Relaxed structures: In6GaAs3Sb4

In In6GaAs3Sb4, one As atom in 6 (next to 1 Ga and 3 In) was replaced by P or Te. All runs used one cell of 28 atoms, in which the atoms and the lattice relaxed.

In6GaAs3Sb4 (P1), relaxed in r2SCAN (VASP):
28
Lattice="0.0001 -8.9085 -0.0073 9.7173 -2.2272 0.0167 -4.0722 4.4625 10.124" pbc="T T T"
As 5.223 -8.909 0.917
As 5.223 -4.454 0.921
In 3.759 -6.681 1.236
In 3.759 -2.227 1.239
Sb 8.59 -6.677 2.639
Sb 8.59 -2.223 2.643
In 6.93 -8.905 2.986
In 6.93 -4.451 2.989
Sb 2.768 -6.678 3.885
Sb 2.768 -2.224 3.889
In 1.127 -4.451 4.307
In 1.127 0.003 4.31
As 6.077 -4.448 5.522
As 6.077 0.006 5.526
In 4.648 -6.675 5.994
In 4.648 -2.221 5.998
Sb 0.173 -4.449 6.947
Sb 0.173 0.006 6.951
In -1.539 -2.222 7.121
In -1.539 2.233 7.125
As 3.429 -6.677 8.386
As 3.429 -2.222 8.389
Ga 2.157 -4.45 8.756
Ga 2.157 0.004 8.76
Sb -2.61 -2.218 9.711
Sb -2.61 2.236 9.715
In 5.445 -2.219 10.112
In 5.445 2.235 10.115

In6GaAs3Sb4 (P1), relaxed in PBEsol (VASP):
28
Lattice="-0.0004 -8.8664 -0.014 9.6706 -2.2161 0.0153 -4.0521 4.4488 10.0863" pbc="T T T"
As 5.196 -8.868 0.91
As 5.197 -4.435 0.917
In 3.737 -6.652 1.223
In 3.738 -2.218 1.23
Sb 8.551 -6.643 2.625
Sb 8.551 -2.21 2.632
In 6.895 -8.86 2.968
In 6.895 -4.427 2.975
Sb 2.758 -6.645 3.863
Sb 2.758 -2.212 3.87
In 1.123 -4.429 4.287
In 1.123 0.004 4.294
As 6.046 -4.419 5.495
As 6.046 0.014 5.502
In 4.625 -6.636 5.968
In 4.625 -2.203 5.975
Sb 0.174 -4.423 6.918
Sb 0.175 0.01 6.925
In -1.529 -2.207 7.086
In -1.529 2.226 7.093
As 3.409 -6.635 8.347
As 3.41 -2.202 8.354
Ga 2.15 -4.418 8.72
Ga 2.15 0.015 8.727
Sb -2.598 -2.202 9.666
Sb -2.598 2.231 9.673
In 5.419 -2.202 10.07
In 5.419 2.231 10.077

P substituting for As (next to 1 Ga and 3 In) in In6GaAs3Sb4 (P1), 1 in 6, relaxed in r2SCAN (VASP):
28
Lattice="0.0002 -8.8851 -0.0076 9.6971 -2.2215 0.0177 -4.0626 4.4512 10.0924" pbc="T T T"
P 5.211 -8.885 0.907
As 5.205 -4.443 0.925
In 3.787 -6.713 1.221
In 3.785 -2.172 1.221
Sb 8.563 -6.67 2.637
Sb 8.558 -2.21 2.635
In 6.869 -8.882 2.923
In 6.912 -4.441 2.983
Sb 2.775 -6.671 3.861
Sb 2.761 -2.209 3.859
In 1.136 -4.447 4.284
In 1.115 0.008 4.299
As 6.058 -4.435 5.51
As 6.051 0.006 5.487
In 4.629 -6.656 5.987
In 4.623 -2.216 5.986
Sb 0.188 -4.436 6.931
Sb 0.179 0.005 6.938
In -1.533 -2.219 7.094
In -1.536 2.229 7.074
As 3.41 -6.649 8.378
As 3.424 -2.221 8.388
Ga 2.128 -4.433 8.793
Ga 2.163 0.006 8.75
Sb -2.587 -2.223 9.687
Sb -2.584 2.24 9.673
In 5.459 -2.21 10.093
In 5.436 2.226 10.087

P substituting for As (next to 1 Ga and 3 In) in In6GaAs3Sb4 (P1), 1 in 6, relaxed in PBEsol (VASP):
28
Lattice="-0.0004 -8.8478 -0.0121 9.6454 -2.2115 0.018 -4.0392 4.4374 10.0508" pbc="T T T"
P 5.181 -8.847 0.902
As 5.175 -4.423 0.921
In 3.766 -6.686 1.209
In 3.764 -2.159 1.211
Sb 8.518 -6.641 2.628
Sb 8.513 -2.197 2.627
In 6.826 -8.843 2.905
In 6.874 -4.42 2.969
Sb 2.766 -6.643 3.84
Sb 2.75 -2.199 3.84
In 1.134 -4.428 4.265
In 1.112 0.009 4.282
As 6.024 -4.411 5.483
As 6.015 0.011 5.462
In 4.605 -6.622 5.963
In 4.597 -2.202 5.963
Sb 0.191 -4.415 6.901
Sb 0.18 0.007 6.91
In -1.524 2.222 7.037
In -1.522 -2.208 7.059
As 3.388 -6.615 8.34
As 3.405 -2.207 8.354
Ga 2.156 0.011 8.712
Ga 2.121 -4.409 8.758
Sb -2.573 -2.21 9.642
Sb -2.568 2.236 9.628
In 5.408 2.221 10.048
In 5.434 -2.195 10.053

Te substituting for As (next to 1 Ga and 3 In) in In6GaAs3Sb4 (P1), 1 in 6, relaxed in r2SCAN (VASP):
28
Lattice="0.0003 -9.0273 -0.0079 9.7368 -2.2571 0.029 -4.0677 4.5228 10.2208" pbc="T T T"
Te 5.23 -9.028 0.938
As 5.275 -4.513 0.92
In 3.64 -6.583 1.302
In 3.641 -2.444 1.314
Sb 8.623 -6.734 2.647
Sb 8.62 -2.288 2.669
In 6.933 -4.515 3.048
In 7.114 -9.021 3.2
Sb 2.744 -6.761 3.97
Sb 2.757 -2.262 3.984
In 1.11 -4.506 4.363
In 1.127 -0.004 4.356
As 6.103 -4.509 5.592
As 6.095 0.007 5.65
In 4.682 -6.756 6.052
In 4.688 -2.259 6.06
Sb 0.145 -4.512 7.003
Sb 0.18 0.01 7.017
In -1.515 -2.236 7.177
In -1.518 2.248 7.228
As 3.449 -2.226 8.444
As 3.468 -6.785 8.451
Ga 2.302 -4.509 8.611
Ga 2.207 0.013 8.798
Sb -2.629 -2.241 9.771
Sb -2.644 2.26 9.808
In 5.447 -2.259 10.186
In 5.466 2.277 10.219

Te substituting for As (next to 1 Ga and 3 In) in In6GaAs3Sb4 (P1), 1 in 6, relaxed in PBEsol (VASP):
28
Lattice="-0.0007 -8.9859 -0.0125 9.6856 -2.2457 0.0306 -4.0428 4.5068 10.1692" pbc="T T T"
Te 5.202 -8.986 0.931
As 5.25 -4.493 0.916
In 3.624 -6.558 1.289
In 3.624 -2.429 1.302
Sb 8.579 -6.698 2.635
Sb 8.573 -2.275 2.659
In 6.895 -4.491 3.035
In 7.071 -8.975 3.177
Sb 2.734 -6.728 3.947
Sb 2.747 -2.249 3.961
In 1.109 -4.483 4.335
In 1.125 -0.001 4.328
As 6.069 -4.484 5.565
As 6.06 0.012 5.625
In 4.657 -6.72 6.023
In 4.665 -2.244 6.031
Sb 0.145 -4.488 6.963
Sb 0.185 0.013 6.978
In -1.501 -2.222 7.133
In -1.506 2.239 7.186
As 3.447 -6.749 8.41
As 3.431 -2.212 8.405
Ga 2.286 -4.483 8.57
Ga 2.197 0.015 8.756
Sb -2.611 -2.228 9.714
Sb -2.629 2.256 9.754
In 5.426 -2.244 10.138
In 5.441 2.274 10.171
